Relaxed structures from a DFT study of Na on Si's site in SiO2 (P3221)

They can include metastable forms and reference structures, such as a clean host or a free molecule. Learned potentials proposed many of the starting structures, and made any amorphous part.

A periodic cell (NaO108Si53, charge +2, atomic moments summing to 0.8 μB), relaxed in r2SCAN:
162
Lattice="7.3794 -4.2605 -10.8317 0 8.521 -10.8317 7.3794 4.2605 10.8317" pbc="T T T"
O 9.546 5.313 -17.174
O 5.801 3.614 -16.928
O 9.207 4.015 -16.589
Si 6.266 2.195 -16.317
O 7.656 2.361 -15.534
O 7.789 6.008 -15.244
Si 6.362 6.246 -14.513
Si 8.591 1.979 -14.288
Si 11.198 6.336 -14.305
O 5.964 4.83 -13.849
O 10.547 4.949 -13.794
O 8.085 0.615 -13.629
O 6.454 7.39 -13.377
O 8.651 3.191 -13.227
O 11.374 7.337 -13.063
Si 4.908 4.309 -12.747
Si 7.047 0.011 -12.559
Si 9.623 4.319 -12.608
O 4.029 5.578 -12.265
O 6.111 1.191 -11.981
O 8.714 5.463 -11.933
O 10.595 3.681 -11.485
O 7.902 -0.613 -11.352
O 5.646 3.714 -11.44
O 3.181 7.891 -11.378
O 8.099 7.946 -11.381
O 13.22 8.02 -11.402
Si 3.782 6.467 -10.944
Si 13.522 6.539 -10.862
Si 8.606 -1.931 -10.774
Si 6.149 2.314 -10.816
Si 11.093 2.299 -10.825
Si 8.626 6.564 -10.753
O 7.631 2.527 -10.224
O 5.108 6.742 -10.086
O 10.071 6.811 -10.093
O 2.736 5.589 -10.039
O 10.08 1.768 -9.69
O 12.534 6.052 -9.703
O 7.677 -2.561 -9.613
O 5.175 1.838 -9.616
O 7.611 6.06 -9.594
Si 8.614 1.995 -9.057
Si 6.204 -2.305 -9.002
Si 11.094 6.238 -8.988
Si 6.157 6.286 -8.951
Si 3.741 2.022 -8.926
O 3.255 9.112 -8.782
O 8.047 0.608 -8.469
O 8.119 9.166 -8.49
O 10.59 4.816 -8.424
O 12.993 9.09 -8.43
O 5.651 4.933 -8.257
O 8.703 3.073 -7.856
O 6.297 -1.248 -7.784
O 11.213 7.279 -7.762
O 6.214 7.477 -7.821
O 3.816 3.114 -7.745
Si 7.301 8.556 -7.259
Si 7.299 -0.112 -7.24
Si 9.67 4.204 -7.238
Si 12.152 8.465 -7.199
Si 4.841 4.172 -7.094
Na 4.374 8.838 -6.897
O 13.833 5.413 -6.715
O 8.756 5.363 -6.587
O 11.165 1.057 -6.514
O 11.216 9.582 -6.512
O 6.385 9.684 -6.522
O 6.435 0.914 -6.364
O 8.456 -0.789 -6.331
O 2.85 7.396 -6.255
O 3.98 5.22 -6.231
O 8.28 7.917 -6.171
O 3.268 -0.677 -6.06
O 5.882 3.466 -6.111
O 0.86 3.607 -6.067
O 10.636 3.593 -6.097
Si 8.688 6.521 -5.474
Si 3.807 -2.04 -5.39
Si 8.943 -1.953 -5.366
Si 1.359 2.236 -5.368
Si 11.185 2.247 -5.406
Si 6.349 2.146 -5.33
Si 3.666 6.371 -5.186
O 12.691 2.464 -4.867
O 5.278 -1.813 -4.78
O 2.844 2.433 -4.776
O 7.795 2.465 -4.706
O 10.095 6.752 -4.75
O 5.048 7.03 -4.616
O 10.217 -1.45 -4.531
O 12.557 5.912 -4.423
O 7.55 6.135 -4.392
O 5.204 10.269 -4.263
O 5.308 1.764 -4.156
O 10.185 10.299 -4.194
O 10.272 1.856 -4.133
O 2.716 5.959 -3.986
Si 11.182 6.265 -3.668
Si 3.824 1.988 -3.568
Si 13.617 2.026 -3.617
Si 6.175 6.369 -3.614
Si 8.797 2.054 -3.515
Si 8.755 10.567 -3.527
O 5.59 4.972 -3.086
O 13.114 0.624 -2.981
O 3.308 0.621 -2.885
O 8.334 0.66 -2.858
O 10.668 4.93 -2.931
O 8.254 9.188 -2.807
O 11.347 7.442 -2.573
O 13.532 3.146 -2.453
O 3.827 3.147 -2.439
O 8.764 3.223 -2.388
O 8.76 11.706 -2.392
O 6.46 7.32 -2.313
Si 4.752 4.326 -1.857
Si 7.288 0.03 -1.805
Si 9.717 4.364 -1.771
Si 7.197 8.619 -1.757
Si 2.326 0.059 -1.735
Si 12.241 0.083 -1.737
O 6.307 1.181 -1.232
O 11.285 1.237 -1.152
O 3.842 5.446 -1.153
O 8.807 5.612 -1.197
O 6.133 9.695 -1.24
O 1.431 1.24 -1.115
O 5.809 3.743 -0.781
O 10.605 3.748 -0.569
O 8.152 8.172 -0.326
Si 6.261 2.348 -0.117
Si 11.165 2.346 0.022
Si 8.66 6.529 0.101
O 7.67 10.699 0.521
O 7.689 2.571 0.595
O 12.615 2.567 0.685
O 2.658 2.798 0.669
O 5.156 6.824 0.694
O 10.062 6.841 0.792
Si 8.588 9.456 0.918
O 5.17 1.923 1.01
O 10.145 1.805 1.15
O 7.569 5.985 1.123
Si 3.721 2.135 1.666
Si 8.678 2.043 1.758
Si 6.123 6.219 1.831
O 8.225 8.794 2.308
O 5.578 4.819 2.409
O 10.584 4.883 2.483
O 8.729 3.103 2.978
O 3.872 2.961 3.059
O 6.271 7.264 3.052
Si 7.282 8.404 3.588
Si 4.741 4.208 3.653
Si 9.679 4.221 3.653
O 8.735 5.334 4.337
O 5.754 3.65 4.788
Si 6.277 2.298 5.48
O 7.71 2.492 6.158
O 7.748 6.098 6.679

A periodic cell (NaO48Si23, charge -1), relaxed in r2SCAN:
72
Lattice="-4.9196 -8.521 0 -9.8392 0 0 0 0 -10.8317" pbc="T T T"
Si -6.097 -1.92 -10.794
Si -1.075 -1.845 -10.617
O -7.092 -6.077 -10.261
O -11.896 -5.754 -10.259
O -4.692 -1.783 -10.023
O -7.192 -2.554 -9.797
O -9.546 -6.861 -9.679
O -4.573 -6.461 -9.655
O -9.607 -1.497 -9.676
O -2.195 -2.464 -9.643
Si -11.085 -6.659 -9.107
Si -6.071 -6.337 -9.069
Si -8.482 -2.406 -8.89
Si -3.618 -2.242 -8.917
O -11.864 -7.97 -8.846
O -9.17 -3.824 -8.559
O -6.451 -7.733 -8.327
O -4.014 -3.597 -8.143
O -6.11 -5.144 -7.976
O -3.454 -1.038 -7.856
O -10.895 -5.631 -7.818
Na -13.661 -8.09 -7.671
O -8.088 -1.765 -7.387
Si -9.99 -4.43 -7.287
Si -7.388 -8.464 -7.218
Si -4.868 -4.52 -7.116
O -6.636 -1.642 -7.124
O -10.836 -3.224 -6.61
O -4.008 -5.755 -6.544
O -8.321 -7.435 -6.422
O -8.919 -4.907 -6.167
O -1.394 -0.66 -6.247
O -5.462 -3.624 -5.92
Si -6.221 -2.221 -5.597
O -13.062 -8.126 -5.546
Si -1.295 -2.095 -5.501
Si -8.415 -6.21 -5.374
Si -13.26 -6.623 -5.238
O -2.723 -2.438 -4.852
O -6.951 -5.978 -4.757
O -11.904 -5.82 -4.76
O -7.502 -2.484 -4.705
O -5.113 -1.417 -4.696
O -10.057 -1.973 -4.328
O -9.426 -6.547 -4.166
O -4.481 -6.387 -4.006
Si -3.897 -2.085 -3.815
Si -10.9 -6.227 -3.575
Si -8.622 -2.123 -3.624
Si -5.993 -6.388 -3.518
O -4.347 -3.463 -3.111
O -6.467 -7.811 -2.906
O -11.367 -7.537 -2.768
O -8.704 -3.447 -2.694
O -8.316 -0.881 -2.651
O -10.843 -4.971 -2.551
O -3.381 -1.102 -2.634
O -6.112 -5.287 -2.34
Si -7.45 -8.506 -1.833
Si -12.363 -8.346 -1.805
Si -5.092 -4.141 -1.848
Si -9.802 -4.081 -1.707
O -8.483 -7.441 -1.202
O -13.366 -7.322 -1.061
O -5.957 -3.003 -1.139
O -10.573 -2.901 -0.938
O -4.036 -4.754 -0.79
O -6.543 -0.565 -0.69
O -9.058 -4.955 -0.606
O -1.656 -0.557 -0.579
Si -8.574 -6.352 -0.008
Si -3.517 -6.084 -0.015

A periodic cell (NaO108Si53, charge -1), relaxed in r2SCAN:
162
Lattice="7.3794 -4.2605 -10.8317 0 8.521 -10.8317 7.3794 4.2605 10.8317" pbc="T T T"
Na 8.841 4.712 -18.534
O 5.683 3.643 -16.971
O 9.064 4.675 -16.381
Si 8.87 6.164 -16.001
O 7.226 2.426 -15.279
O 7.722 6.392 -14.86
Si 8.54 2.027 -14.463
Si 6.219 6.386 -14.37
Si 11.249 6.287 -14.318
O 5.786 4.946 -13.776
O 8.263 0.61 -13.719
O 10.734 4.912 -13.649
O 8.825 3.128 -13.326
O 6.109 7.5 -13.191
O 11.441 7.327 -13.09
Si 7.21 0.013 -12.654
Si 4.87 4.238 -12.658
Si 9.688 4.276 -12.609
O 6.289 1.195 -12.056
O 3.841 5.306 -12.037
O 8.694 5.398 -12.003
O 3.247 7.782 -11.584
O 7.991 -0.666 -11.432
O 10.513 3.649 -11.363
O 5.784 3.667 -11.447
O 8.073 7.884 -11.434
O 13.234 8.038 -11.277
Si 3.775 6.447 -10.888
Si 8.74 -1.938 -10.782
Si 6.212 2.239 -10.827
Si 8.624 6.498 -10.822
Si 11.058 2.264 -10.749
Si 13.704 6.631 -10.627
O 5.224 6.675 -10.228
O 10.097 6.718 -10.193
O 7.627 2.379 -10.075
O 5.123 1.727 -9.752
O 2.777 5.852 -9.758
O 7.753 -2.476 -9.582
O 7.663 5.976 -9.629
O 12.584 6.073 -9.605
O 10.111 1.759 -9.549
Si 3.672 1.977 -9.104
Si 6.246 -2.229 -9.045
Si 6.186 6.227 -9.018
Si 11.103 6.289 -9.004
O 3.169 9.091 -8.996
Si 8.653 1.969 -8.895
Si 1.438 6.019 -8.926
O 8.001 9.215 -8.579
O 13.103 9.16 -8.405
O 5.659 4.87 -8.334
O 10.619 4.93 -8.288
O 8.208 0.608 -8.169
O 6.258 -1.109 -7.89
O 3.765 3.097 -7.945
O 6.259 7.374 -7.883
O 11.135 7.472 -7.9
O 8.719 3.169 -7.817
O 1.728 6.704 -7.419
Si 7.189 8.571 -7.339
Si 12.12 8.573 -7.259
Si 4.89 4.002 -7.217
Si 7.439 -0.328 -7.098
Si 9.69 4.261 -7.141
O 3.126 7.058 -7.098
O 13.775 5.439 -6.683
O 11.119 1.046 -6.594
O 6.279 9.662 -6.59
O 11.222 9.727 -6.591
O 5.967 3.057 -6.49
O 8.433 -1.392 -6.448
O 8.795 5.395 -6.431
O 8.265 7.98 -6.283
O 3.262 -0.569 -6.077
O 0.768 3.617 -6.062
O 4.176 4.898 -6.1
O 6.704 0.576 -5.991
O 10.631 3.555 -6.037
Si 3.565 6.327 -5.65
Si 13.427 6.475 -5.49
Si 3.779 -1.948 -5.413
Si 1.322 2.246 -5.418
Si 11.144 2.155 -5.422
Si 8.518 6.634 -5.436
Si 6.402 2.018 -5.348
O 4.752 7.127 -4.875
O 5.226 -1.746 -4.756
O 12.634 2.34 -4.831
O 2.802 2.469 -4.833
O 7.756 2.557 -4.652
O 12.157 5.895 -4.687
O 2.388 6.033 -4.621
O 10.208 -1.623 -4.541
O 7.224 6.291 -4.543
O 9.764 6.899 -4.461
O 10.142 10.346 -4.255
O 10.193 1.692 -4.198
O 5.266 1.841 -4.223
O 5.3 10.278 -4.199
Si 5.846 6.613 -3.777
Si 13.636 1.99 -3.616
Si 3.79 2.053 -3.623
Si 10.99 6.247 -3.646
Si 8.674 10.605 -3.64
Si 8.747 1.934 -3.534
O 5.365 5.228 -3.104
O 10.546 4.86 -2.958
O 8.153 9.24 -2.959
O 8.17 0.553 -2.948
O 3.279 0.685 -2.949
O 13.211 0.64 -2.848
O 13.622 3.214 -2.564
O 6.081 7.703 -2.594
O 3.811 3.21 -2.5
O 11.436 7.288 -2.505
O 8.708 11.767 -2.52
O 8.825 2.993 -2.324
Si 4.69 4.413 -1.884
Si 2.332 0.037 -1.811
Si 7.179 0.036 -1.773
Si 9.681 4.225 -1.757
Si 7.171 8.632 -1.833
Si 12.291 0.027 -1.673
O 6.368 1.295 -1.194
O 8.675 5.321 -1.153
O 1.455 1.169 -1.082
O 11.264 1.152 -1.128
O 3.716 5.417 -1.087
O 6.476 9.828 -1.003
O 5.833 3.837 -0.892
O 8.029 7.796 -0.757
O 10.676 3.692 -0.604
Si 6.286 2.489 -0.111
Si 11.167 2.288 0.014
Si 8.569 6.473 -0.029
O 12.642 2.517 0.615
O 7.753 2.722 0.552
O 2.783 2.838 0.578
O 10.033 6.754 0.587
O 5.16 6.773 0.674
O 5.269 2.084 1.04
O 7.71 11.117 1.046
O 10.141 1.796 1.164
O 7.594 6 1.168
Si 3.749 1.992 1.643
Si 8.649 2.075 1.732
Si 6.138 6.213 1.831
O 8.124 8.874 2.304
O 5.604 4.824 2.429
O 10.535 4.859 2.386
O 3.817 2.962 2.98
O 8.731 3.081 2.996
O 6.21 7.295 3.036
Si 4.68 4.154 3.59
Si 9.657 4.252 3.601
Si 7.212 8.435 3.579
O 8.715 5.389 4.247
O 5.659 3.635 4.776
Si 6.218 2.263 5.402
O 7.701 2.534 5.985
O 7.739 6.033 6.619

A periodic cell (NaO48Si23, charge +1), relaxed in r2SCAN:
72
Lattice="-4.9196 -8.521 0 -9.8392 0 0 0 0 -10.8317" pbc="T T T"
Si -8.878 -6.487 -10.761
Si -3.671 -6.218 -10.814
Si -10.854 -1.791 -10.565
O -7.467 -5.987 -10.161
O -4.596 -1.822 -10.144
O -12.18 -6.049 -9.922
O -7.109 -2.562 -9.894
O -4.896 -6.555 -9.803
O -2.099 -2.414 -9.551
O -9.519 -1.45 -9.628
O -9.842 -7.038 -9.542
Si -6.324 -6.269 -9.103
Si -3.584 -2.215 -8.952
Si -8.367 -2.417 -8.943
Si -11.194 -6.541 -8.757
O -9.064 -3.818 -8.572
O -6.667 -7.625 -8.278
O -4.031 -3.577 -8.227
O -6.201 -5.031 -8.074
O -12.227 -7.601 -7.936
Na -14.326 -8.355 -7.839
O -3.523 -1.044 -7.836
O -10.847 -5.449 -7.647
O -7.987 -1.708 -7.458
Si -7.509 -8.449 -7.159
Si -4.933 -4.463 -7.244
Si -9.811 -4.299 -7.212
O -6.545 -1.718 -7.123
O -4.048 -5.74 -6.782
O -10.622 -3.085 -6.545
O -12.294 -7.725 -6.446
O -8.476 -7.513 -6.287
O -1.348 -0.567 -6.292
O -8.732 -4.886 -6.175
O -5.415 -3.692 -5.919
Si -13.163 -6.524 -5.588
Si -6.191 -2.313 -5.566
Si -1.221 -1.979 -5.466
Si -8.403 -6.211 -5.318
O -2.687 -2.289 -4.915
O -6.896 -6.11 -4.772
O -12.013 -5.768 -4.773
O -7.546 -2.526 -4.758
O -5.14 -1.506 -4.609
O -4.453 -7.042 -4.519
O -10.017 -1.874 -4.256
O -9.481 -6.362 -4.13
Si -3.825 -2.081 -3.798
Si -5.825 -6.65 -3.69
Si -10.977 -6.101 -3.57
Si -8.591 -2.215 -3.574
O -4.095 -3.53 -3.149
O -6.456 -7.895 -2.88
O -11.417 -7.418 -2.758
O -11.017 -4.769 -2.657
O -8.163 -0.939 -2.702
O -5.617 -5.507 -2.578
O -8.709 -3.531 -2.63
O -3.375 -1.132 -2.571
Si -4.862 -4.245 -1.934
Si -12.298 -8.377 -1.812
Si -2.534 -0.007 -1.768
Si -9.915 -4.089 -1.693
O -5.854 -3.165 -1.25
O -8.565 -7.556 -1.098
O -13.361 -7.462 -1.001
O -10.492 -2.836 -0.884
O -3.892 -4.824 -0.765
O -6.436 -0.625 -0.745
O -9.519 -5.19 -0.607
O -1.622 -0.512 -0.508
Si -5.984 -2.035 -0.105

A periodic cell (NaO108Si53, charge +1), relaxed in r2SCAN:
162
Lattice="7.3794 -4.2605 -10.8317 0 8.521 -10.8317 7.3794 4.2605 10.8317" pbc="T T T"
Na 7.858 4.302 -18.609
O 9.839 5.244 -17.338
O 5.815 3.65 -17.121
O 7.831 5.912 -15.499
O 7.297 2.505 -15.358
Si 6.43 6.19 -14.684
Si 8.568 2.022 -14.506
Si 11.274 6.3 -14.329
O 5.938 4.822 -13.976
O 8.285 0.588 -13.821
O 10.66 4.917 -13.778
O 6.518 7.292 -13.505
O 8.847 3.101 -13.353
O 11.442 7.31 -13.09
Si 4.945 4.299 -12.808
Si 7.3 0.038 -12.662
Si 9.713 4.254 -12.645
O 4.006 5.498 -12.256
O 6.395 1.248 -12.104
O 8.714 5.346 -12.003
O 10.623 3.629 -11.466
O 5.765 3.727 -11.539
O 8.13 7.831 -11.454
O 3.205 7.873 -11.461
O 8.146 -0.567 -11.426
O 13.249 8.041 -11.294
Si 3.828 6.467 -10.979
Si 6.253 2.328 -10.906
Si 8.635 -1.973 -10.827
Si 11.072 2.248 -10.764
Si 8.648 6.447 -10.815
Si 13.729 6.625 -10.656
O 7.669 2.613 -10.188
O 10.127 6.65 -10.205
O 5.228 6.728 -10.236
O 2.808 5.776 -9.912
O 7.547 -2.542 -9.759
O 5.202 1.752 -9.818
O 7.656 5.975 -9.625
O 12.623 6.052 -9.627
O 10.095 1.844 -9.547
Si 3.734 1.935 -9.174
Si 6.102 -2.208 -9.12
Si 8.612 2.119 -8.976
Si 1.526 5.968 -8.996
Si 6.18 6.242 -9.023
Si 11.131 6.213 -9.026
O 13.002 9.165 -8.473
O 7.968 0.769 -8.383
O 5.607 4.891 -8.364
O 8.095 9.088 -8.436
O 10.666 4.85 -8.311
O 3.789 3.036 -7.995
O 2.498 9.594 -7.989
O 6.275 -1.174 -7.905
O 6.195 7.385 -7.876
O 11.138 7.372 -7.893
O 8.704 3.204 -7.793
O 1.879 6.765 -7.536
Si 4.884 3.963 -7.267
Si 12.073 8.524 -7.3
Si 7.124 8.554 -7.264
Si 7.334 -0.157 -7.241
O 3.292 7.016 -7.154
Si 9.684 4.302 -7.14
O 13.867 5.446 -6.706
O 6.227 9.756 -6.655
O 8.567 -0.973 -6.597
O 11.159 9.619 -6.586
O 11.268 1.218 -6.533
O 5.997 3.088 -6.527
O 8.783 5.486 -6.525
O 3.296 -0.635 -6.177
O 6.553 0.603 -6.078
O 0.799 3.566 -6.077
O 4.114 4.78 -6.116
O 8.023 7.973 -6.065
O 10.589 3.665 -5.96
Si 3.66 6.249 -5.672
Si 9.084 -2.068 -5.568
Si 3.816 -1.987 -5.469
Si 1.333 2.167 -5.474
Si 13.478 6.49 -5.539
Si 6.384 2.044 -5.382
Si 8.478 6.588 -5.388
Si 11.184 2.305 -5.341
O 5.328 -1.841 -4.93
O 2.823 2.341 -4.903
O 7.801 2.489 -4.766
O 4.869 6.929 -4.819
O 12.661 2.52 -4.731
O 12.201 5.974 -4.732
O 2.398 6.158 -4.712
O 10.241 -1.571 -4.574
O 9.792 6.918 -4.533
O 7.313 6.054 -4.409
O 10.23 1.76 -4.151
O 5.299 1.909 -4.2
O 5.305 10.295 -4.232
O 10.234 10.375 -4.244
Si 3.788 2.028 -3.655
Si 11.011 6.3 -3.698
Si 5.943 6.456 -3.662
Si 8.749 2.002 -3.557
Si 13.681 1.992 -3.592
Si 8.751 10.574 -3.643
O 10.587 4.918 -2.991
O 8.238 9.213 -2.956
O 3.355 0.647 -2.935
O 13.195 0.621 -2.896
O 8.2 0.661 -2.873
O 5.462 5.129 -2.87
O 3.672 3.227 -2.583
O 11.423 7.376 -2.581
O 6.172 7.653 -2.584
O 13.759 3.134 -2.45
O 8.767 11.734 -2.513
O 8.719 3.145 -2.435
Si 7.23 -0.064 -1.809
Si 2.354 0.042 -1.824
Si 4.602 4.279 -1.792
Si 9.632 4.315 -1.841
Si 7.226 8.636 -1.841
Si 12.3 0.026 -1.692
O 1.444 1.204 -1.17
O 11.274 1.161 -1.176
O 8.644 5.428 -1.242
O 6.155 0.934 -1.105
O 6.504 9.854 -1.057
O 3.649 5.314 -1.014
O 5.487 3.456 -0.709
O 10.566 3.703 -0.679
O 8.075 7.889 -0.694
Si 11.04 2.301 -0.061
Si 8.62 6.521 -0.059
Si 5.982 2.097 0.025
O 10.11 6.724 0.511
O 12.459 2.616 0.637
O 5.192 6.708 0.632
O 7.42 2.433 0.684
O 2.625 2.548 0.802
O 9.972 1.747 1.009
O 7.665 6.021 1.143
O 7.735 11.103 1.071
O 4.947 1.624 1.226
Si 8.55 1.964 1.738
Si 6.209 6.237 1.792
Si 3.587 2.087 2.005
O 10.59 4.812 2.306
O 8.243 8.847 2.316
O 5.728 4.853 2.458
O 8.723 3.066 2.906
O 6.245 7.341 2.978
O 3.893 3.172 3.121
Si 9.684 4.209 3.509
Si 7.28 8.422 3.561
Si 4.841 4.333 3.697
O 8.733 5.335 4.168
O 5.774 3.733 4.867
Si 6.27 2.294 5.407
O 7.764 2.47 5.981
O 7.739 5.972 6.564

A periodic cell (NaO48Si23, charge +1), relaxed in r2SCAN:
72
Lattice="-4.9196 -8.521 0 -9.8392 0 0 0 0 -10.8317" pbc="T T T"
Si -8.957 -6.562 -10.668
Si -1.103 -1.886 -10.665
O -5.106 -6.461 -10.358
O -4.585 -1.835 -10.134
O -9.585 -1.43 -9.863
O -10.237 -7.036 -9.737
O -7.683 -6.469 -9.703
O -12.498 -5.692 -9.72
O -7.122 -2.34 -9.735
O -2.108 -2.48 -9.539
Si -6.181 -6.374 -9.167
Si -8.49 -2.209 -8.939
Si -3.543 -2.088 -8.933
Si -11.404 -6.392 -8.782
O -9.133 -3.644 -8.555
O -5.987 -4.991 -8.347
O -6.066 -7.633 -8.132
O -3.354 -0.724 -8.05
O -12.289 -7.542 -7.912
O -4.081 -3.205 -7.917
O -10.759 -5.454 -7.661
O -8.19 -1.511 -7.42
Si -4.976 -4.361 -7.261
Si -7.214 -8.315 -7.226
Si -9.863 -4.185 -7.224
O -6.755 -1.63 -7.078
Na -10.201 -8.385 -6.745
O -3.993 -5.51 -6.723
O -8.242 -7.217 -6.594
O -10.786 -3.062 -6.544
O -12.256 -7.512 -6.426
O -8.768 -4.676 -6.137
O -5.801 -3.79 -5.991
O -1.563 -0.584 -6.033
Si -13.285 -6.459 -5.57
Si -6.4 -2.351 -5.598
Si -8.419 -6.082 -5.437
Si -1.378 -2.051 -5.372
O -5.177 -1.471 -4.925
O -2.802 -2.518 -4.79
O -4.648 -7.051 -4.633
O -7.052 -5.982 -4.631
O -12.216 -5.782 -4.569
O -7.633 -2.376 -4.618
O -9.667 -6.563 -4.527
O -10.172 -2.012 -4.157
Si -4.039 -2.071 -3.869
Si -5.947 -6.688 -3.692
Si -10.997 -6.295 -3.632
Si -8.734 -2.188 -3.462
O -4.67 -3.381 -3.19
O -11.385 -7.715 -2.973
O -6.609 -7.956 -2.948
O -3.62 -1.075 -2.677
O -8.702 -3.532 -2.554
O -8.441 -0.886 -2.556
O -5.627 -5.662 -2.499
O -10.771 -5.146 -2.538
Si -4.98 -4.314 -1.922
Si -12.239 -8.486 -1.84
Si -2.699 -0.04 -1.83
Si -9.841 -4.208 -1.616
O -8.644 -7.524 -1.105
O -3.681 -4.804 -1.077
O -6.331 -0.904 -0.99
O -12.93 -7.404 -0.873
O -5.937 -3.515 -0.892
O -10.672 -3.011 -0.944
O -1.811 -0.668 -0.625
O -9.234 -5.091 -0.424
Si -3.64 -6.105 -0.111
Si -5.995 -2.147 -0.031

A periodic cell (NaO108Si53, charge +1), relaxed in r2SCAN:
162
Lattice="7.3794 -4.2605 -10.8317 0 8.521 -10.8317 7.3794 4.2605 10.8317" pbc="T T T"
O 9.926 5.366 -17.316
O 5.611 3.666 -16.935
Si 6.116 2.278 -16.29
O 7.718 5.879 -15.524
O 7.436 2.592 -15.441
Si 6.341 6.162 -14.671
Si 8.517 1.995 -14.427
Si 11.193 6.243 -14.307
O 5.834 4.817 -13.922
O 8.082 0.577 -13.808
O 10.615 4.854 -13.729
O 6.488 7.264 -13.492
O 8.78 3.06 -13.251
O 11.456 7.248 -13.089
Si 4.846 4.314 -12.737
Si 7.138 0.009 -12.629
Si 9.669 4.214 -12.571
O 6.244 1.224 -12.065
O 3.944 5.521 -12.14
O 8.683 5.317 -11.925
O 5.69 3.714 -11.493
O 8.03 -0.575 -11.417
O 10.598 3.603 -11.404
O 8.085 7.807 -11.424
O 3.225 7.936 -11.396
O 13.252 8.001 -11.312
Si 6.196 2.314 -10.873
Si 3.795 6.52 -10.879
Si 8.573 -1.974 -10.841
Si 8.627 6.445 -10.763
Si 11.062 2.21 -10.743
Si 13.713 6.61 -10.611
O 7.642 2.575 -10.199
O 10.108 6.668 -10.173
O 5.225 6.763 -10.174
O 7.524 -2.651 -9.829
O 2.802 5.905 -9.75
O 5.19 1.756 -9.736
O 10.061 1.76 -9.557
O 12.592 6.055 -9.585
O 7.644 6.018 -9.538
Si 6.13 -2.375 -9.082
Si 3.712 1.965 -9.134
Si 8.577 2.046 -8.987
Si 11.102 6.208 -8.986
Si 1.472 6.087 -8.877
Si 6.169 6.311 -8.95
O 12.923 9.031 -8.488
O 7.911 0.7 -8.412
O 8.212 9.104 -8.425
O 10.606 4.822 -8.324
O 5.586 5.021 -8.199
O 3.781 3.107 -7.995
O 2.554 9.548 -7.969
O 6.339 -1.352 -7.857
O 8.693 3.128 -7.799
O 11.066 7.325 -7.816
O 6.194 7.528 -7.849
O 1.808 6.856 -7.385
Si 7.302 -0.225 -7.251
Si 12.019 8.495 -7.26
Si 7.262 8.602 -7.25
Si 4.901 3.951 -7.215
Si 9.633 4.264 -7.153
O 3.224 6.82 -6.962
O 11.107 9.676 -6.656
O 6.053 3.045 -6.584
O 13.787 5.479 -6.645
O 6.355 9.808 -6.619
O 8.571 -0.902 -6.52
O 11.205 1.231 -6.547
O 8.692 5.434 -6.547
Na 4.471 8.606 -6.455
O 3.197 -0.613 -6.124
O 6.453 0.554 -6.137
O 0.75 3.601 -6.03
O 8.088 7.96 -6.047
O 10.533 3.674 -5.941
O 4.151 4.605 -5.945
Si 8.988 -2.085 -5.55
Si 3.742 -1.993 -5.482
Si 3.619 6.034 -5.51
Si 6.37 1.99 -5.42
Si 1.263 2.186 -5.446
Si 8.537 6.554 -5.396
Si 11.138 2.306 -5.339
O 5.228 -1.837 -4.887
O 2.761 2.307 -4.889
O 7.785 2.397 -4.773
O 4.882 6.858 -4.839
O 12.624 2.507 -4.748
O 9.933 6.849 -4.673
O 10.106 -1.631 -4.484
O 12.388 5.943 -4.45
O 2.47 5.969 -4.442
O 7.386 6.102 -4.35
O 5.161 10.203 -4.352
O 5.269 1.917 -4.252
O 10.15 10.322 -4.275
O 10.215 1.737 -4.137
Si 3.77 2.017 -3.676
Si 13.609 1.978 -3.58
Si 11.042 6.3 -3.645
Si 5.973 6.438 -3.642
Si 8.729 10.578 -3.572
Si 8.732 1.959 -3.543
O 10.501 4.944 -2.983
O 3.39 0.632 -2.927
O 13.146 0.576 -2.928
O 5.496 5.102 -2.873
O 8.188 9.208 -2.929
O 8.188 0.624 -2.844
O 3.673 3.23 -2.614
O 6.128 7.659 -2.586
O 11.274 7.427 -2.516
O 8.712 3.107 -2.422
O 13.614 3.086 -2.403
O 8.823 11.715 -2.436
Si 7.201 -0.1 -1.796
Si 2.392 0.062 -1.793
Si 4.601 4.267 -1.806
Si 9.63 4.272 -1.815
Si 7.195 8.614 -1.803
Si 12.291 -0.014 -1.689
O 1.487 1.263 -1.217
O 6.128 0.91 -1.103
O 11.274 1.111 -1.148
O 8.625 5.317 -1.126
O 3.656 5.317 -1.039
O 6.473 9.802 -0.997
O 5.468 3.436 -0.718
O 10.663 3.679 -0.732
O 8.067 7.815 -0.722
Si 11.093 2.287 -0.056
Si 5.937 2.075 0.021
Si 8.614 6.486 -0.021
O 10.11 6.73 0.523
O 7.358 2.398 0.718
O 12.479 2.55 0.709
O 5.175 6.671 0.664
O 2.541 2.63 0.811
O 9.949 1.819 0.971
O 7.715 11.11 1.07
O 4.864 1.618 1.195
O 7.67 6.058 1.212
Si 8.555 2.008 1.725
Si 6.204 6.268 1.84
Si 3.515 2.13 1.974
O 10.549 4.863 2.367
O 8.224 8.929 2.4
O 5.747 4.882 2.52
O 8.678 3.108 2.9
O 6.213 7.399 2.995
O 3.897 3.183 3.099
Si 9.621 4.248 3.543
Si 7.234 8.483 3.611
Si 4.802 4.359 3.706
O 8.642 5.36 4.189
O 5.701 3.753 4.907
Si 6.248 2.349 5.461
O 7.677 2.561 6.134
O 7.687 5.995 6.607
